Relaxed structures: YTaO4

One point defect at a time was put into YTaO4: Y vacancy; Ta-on-Y antisite; Y interstitial. The perfect cell has 24 atoms. Its lattice was held, and the atoms relaxed.

A neutral Y vacancy in YTaO4 (P21), 24-atom cell, spin-polarized, relaxed in PBE:
23
Lattice="4.3793 0 5.4383 -5.1988 5.2186 -0.0735 -5.1988 -5.2186 -0.0735" pbc="T T T"
O -5.268 4.242 0.036
Ta -6.741 2.802 0.147
Ta -6.752 -2.491 0.275
O -5.078 1.453 0.263
O -3.048 -1.111 0.951
O -8.019 1.369 1.003
O -3.254 4.087 1.327
O -2.608 1.435 1.366
O -6.103 -1.426 1.646
O -1.167 -2.366 2.182
Y -7.032 0.346 2.715
Y -4.247 2.685 2.718
Y -2.21 -0.323 2.801
O -4.875 0.469 3.232
O -0.031 0.038 3.297
O -2.965 4.055 4.08
O -2.873 1.515 4.174
O -0.406 -1.064 4.263
O 1.967 1.487 4.264
O -3.173 -1.166 4.493
Ta -4.541 0.22 5.16
Ta 0.765 0.354 5.193
O -0.796 -3.47 5.333

A neutral Ta-on-Y antisite in YTaO4 (P21), 24-atom cell, relaxed in PBE:
24
Lattice="4.3793 0 5.4383 -5.1988 5.2186 -0.0735 -5.1988 -5.2186 -0.0735" pbc="T T T"
Ta -6.639 -2.371 0.095
Ta -6.678 2.886 0.156
O -5.06 1.612 0.328
O -5.002 -3.596 0.424
O -8.096 -1.153 0.938
O -3.272 -1.267 1.132
O -2.619 1.334 1.229
O -2.741 -3.804 1.399
O -5.892 -1.955 2.038
O -0.924 -1.896 2.067
Ta -4.132 -2.761 2.425
Y -4.157 2.511 2.42
Y -7.031 -0.127 2.791
Y -1.913 -0.108 2.846
O 0.135 0.822 3.234
O -5.111 0.723 3.251
O -3.509 -1.414 3.872
O 1.813 -1.269 4.11
O -2.906 -3.749 4.164
O -2.949 1.395 4.299
O -1.007 -1.007 4.888
O -0.975 4.253 5.008
Ta -4.592 0.254 5.075
Ta 0.64 0.25 5.16

A neutral Y interstitial in YTaO4 (P21), 24-atom cell, spin-polarized, relaxed in PBE:
25
Lattice="4.3793 0 5.4383 -5.1988 5.2186 -0.0735 -5.1988 -5.2186 -0.0735" pbc="T T T"
O -5.532 4.461 -0.05
Ta -6.676 -2.327 0.073
O -4.91 -3.423 0.21
Ta -6.931 2.839 0.253
O -5.071 1.472 0.502
O -7.783 1.085 0.961
O -3.16 -0.996 1.138
O -3.102 3.917 1.076
O -2.507 1.363 1.186
O -6.013 -1.908 1.979
Y -3.882 -2.754 2.125
O -1.155 -2.186 2.236
Y -4.194 2.447 2.449
Y -7.083 -0.065 2.667
Y -1.868 -0.139 2.875
O 0.134 0.731 3.231
O -5.057 0.546 3.251
O -3.548 -1.352 4.046
O -2.791 -3.782 4.127
O 1.775 -1.237 4.127
O -2.682 1.587 4.056
Y -0.468 2.71 4.156
O -1.058 -0.956 4.915
Ta -4.68 0.18 5.102
Ta 0.807 0.301 5.136
